Crystal record: GeGa2Te4 (R-3m)

This crystal was modelled from GeBi2Te4 (R-3m) by replacing Bi by Sb, then replacing Sb by Ga.

The geometry is from rVV10 (our DFT code, 420 eV cutoff) under symmetry constraints. Values from r2SCAN+rVV10 (our DFT code) and LDA (VASP) follow a separate relaxation.

Computing times, on virtual CPUs of a shared Intel Xeon (Granite Rapids) server
Method | k-points | One run
rVV10 (our DFT code) | 9×9×9 | 2.7 min on 1 CPU
LDA (VASP) | 9×9×9 | not given
r2SCAN+rVV10 (our DFT code) | 9×9×9 | 1.9 min on 1 CPU
HSE06 (our DFT code) | 5×5×5 | 2.2 min on 6 CPUs
One run is the wall time to compute the 7-atom cell from scratch, at fixed geometry with those k-points, plus any analysis of its bands, orbitals and charges, which differs between methods.

The density of states is a broadened average over interpolated bands, and can be 20% or more from the value at the Fermi level itself. The geometry comes from the rVV10 functional, which tends to make lattice constants too large, by up to about 3%.

The crystal is trigonal (R-3m). Its primitive cell in JSON:
{"lattice_angstrom": [[-2.0758, 3.5954, 0.0], [2.0758, 3.5954, 0.0], [-2.0758, -1.1985, -13.4027]], "species": ["Ge", "Te", "Te", "Te", "Te", "Ga", "Ga"], "fractional": [[0.0, 0.0, 0.0], [0.1287, 0.7425, 0.6138], [0.8713, 0.2575, 0.3862], [0.2901, 0.4199, 0.1298], [0.7099, 0.5801, 0.8702], [0.4274, 0.1452, 0.7178], [0.5726, 0.8548, 0.2822]]}

Property | Method and value
Formation energy (eV/atom) | rVV10 gives −0.136, r2SCAN+rVV10 gives −0.174
Volume per atom (Å³) | rVV10 gives 28.58, r2SCAN+rVV10 gives 27.05, LDA gives 25.52
Density of states at E_F (states/eV per atom) | rVV10 gives 0.43, r2SCAN+rVV10 gives 0.30, LDA gives 0.36
Highest phonon at Γ (cm⁻¹) | rVV10 gives 167

It has no band gap in rVV10, and the states at the Fermi level are mainly Te p.

At 0 K, rVV10 finds it unstable, with imaginary vibration at the zone centre (down to 55i cm⁻¹).